Computed properties of CaZn3Se3Te (R3m)

CaZn3Se3Te was built from MgZn3Se3Te (R3m; itself made from ZnSe by substitution) by replacing Mg by Cd, then replacing Cd by Ca.

How was it computed?
PBEsol: plane-wave DFT (VASP), gave the structure
G0W0@r2SCAN: many-body GW (VASP), at the PBEsol geometry
PET-OMAD-S: machine-learned potential, relaxed for itself

Computing times, on virtual CPUs of a shared Intel Xeon server
Method | k-points | One run
PBEsol (VASP) | 7×7×7 | 3.8 min on 1 CPU
r2SCAN (VASP) | 7×7×7 | 2.9 min on 6 CPUs
PBE0 (VASP) | 4×4×4 | 6 min on 16 CPUs
HSE06 (VASP) | 4×4×4 | 5.7 min on 16 CPUs
G0W0@r2SCAN (VASP) | 4×4×4 | 79 min on 16 CPUs
evGW0@r2SCAN (VASP) | 3×3×3 | 28 min on 16 CPUs
PET-OMAD-S | n/a | under 1 s on 1 CPU
One run is the wall time to compute the 8-atom cell from scratch, at fixed geometry with those k-points, plus any analysis of its bands, orbitals and charges, which differs between methods.

A machine-learned potential finds that this structure, once disturbed, distorts and gains at least 34 meV per atom. The G0W0@r2SCAN gap is rough, as its basis and k-mesh aren't fully converged. Spin-orbit coupling is left out of the properties listed below, though the crystal holds Te.

Where are the atoms?
The crystal is trigonal (R3m). Its primitive cell in extended XYZ format, in Å:
8
Lattice="2.0832 3.6082 0 -2.0832 3.6082 0 0 -2.4055 14.1062" pbc="T T T"
Ca 0 4.811 3.416
Zn 0 4.811 13.803
Zn 0 0 10.641
Zn 0 2.405 7.492
Se 0 0 13.09
Se 0 2.405 9.926
Se 0 0 2.141
Te 0 4.811 6.495

What is known of its stability?
At 0 K, PBEsol finds it unstable against strain.

What does the calculation predict?
Property | Method and value
Band gap (eV) | PBEsol gives 0.68, G0W0@r2SCAN gives 2.07
Formation energy (eV/atom) | PBEsol gives −0.794, PET-OMAD-S gives −0.804
Volume per atom (Å³) | PBEsol gives 26.51, PET-OMAD-S gives 26.46
Harmonic-mean electron mass (m_e) | PBEsol gives 0.121

In PBEsol the gap is direct; the valence edge is mainly Te p; the conduction edge is mainly Zn s and Se s. The self-consistent evGW0@r2SCAN in the program VASP gives a band gap of 2.18 eV.